Relaxed structures: Fe9CoPt2

Biaxial strain was applied to Fe9CoPt2 in the (001) plane. Positive strain is tensile. Indices refer to the conventional cell of the ordered crystal (C2/m). On the tetragonal axes of the simpler crystal in which Co and Pt aren't told apart, (001) is of the type {111}. The atoms and the rest of the lattice relaxed, so that the only stress is the imposed one.

Fe9CoPt2 (C2/m), +1.5% biaxial strain in the (001) plane, spin-polarized, relaxed in PBEsol (VASP):
{"group": "C2/m", "cell": {"a": 8.307, "b": 5.851, "c": 6.389, "beta": 108.81}, "sites": [["Co", "2c", 0, 0, 0.5], ["Fe", "2d", 0, 0.5, 0.5], ["Fe", "4f", 0.25, 0.25, 0.5], ["Fe", "4i", 0.1684, 0, 0.167], ["Fe", "8j", 0.079, 0.2409, 0.8214], ["Pt", "4i", 0.1636, 0.5, 0.1612]]}

Fe9CoPt2 (C2/m), +3% biaxial strain in the (001) plane, spin-polarized, relaxed in PBEsol (VASP):
{"group": "C2/m", "cell": {"a": 8.43, "b": 5.937, "c": 6.34, "beta": 109.48}, "sites": [["Co", "2c", 0, 0, 0.5], ["Fe", "2d", 0, 0.5, 0.5], ["Fe", "4f", 0.25, 0.25, 0.5], ["Fe", "4i", 0.1681, 0, 0.1668], ["Fe", "8j", 0.0788, 0.2408, 0.8216], ["Pt", "4i", 0.1643, 0.5, 0.1617]]}

Fe9CoPt2 (C2/m), +4.5% biaxial strain in the (001) plane, spin-polarized, relaxed in PBEsol (VASP):
{"group": "C2/m", "cell": {"a": 8.553, "b": 6.024, "c": 6.289, "beta": 110.13}, "sites": [["Co", "2c", 0, 0, 0.5], ["Fe", "2d", 0, 0.5, 0.5], ["Fe", "4f", 0.25, 0.25, 0.5], ["Fe", "4i", 0.1679, 0, 0.1666], ["Fe", "8j", 0.0786, 0.2404, 0.8216], ["Pt", "4i", 0.1648, 0.5, 0.1617]]}

Fe9CoPt2 (C2/m), +4.5% biaxial strain in the (001) plane, other dimensions held, spin-polarized, relaxed in PBEsol (VASP):
{"group": "C2/m", "cell": {"a": 8.553, "b": 6.024, "c": 6.469, "beta": 108.91}, "sites": [["Co", "2c", 0, 0, 0.5], ["Fe", "2d", 0, 0.5, 0.5], ["Fe", "4f", 0.25, 0.25, 0.5], ["Fe", "4i", 0.1678, 0, 0.1669], ["Fe", "8j", 0.0787, 0.2417, 0.8222], ["Pt", "4i", 0.1654, 0.5, 0.1628]]}
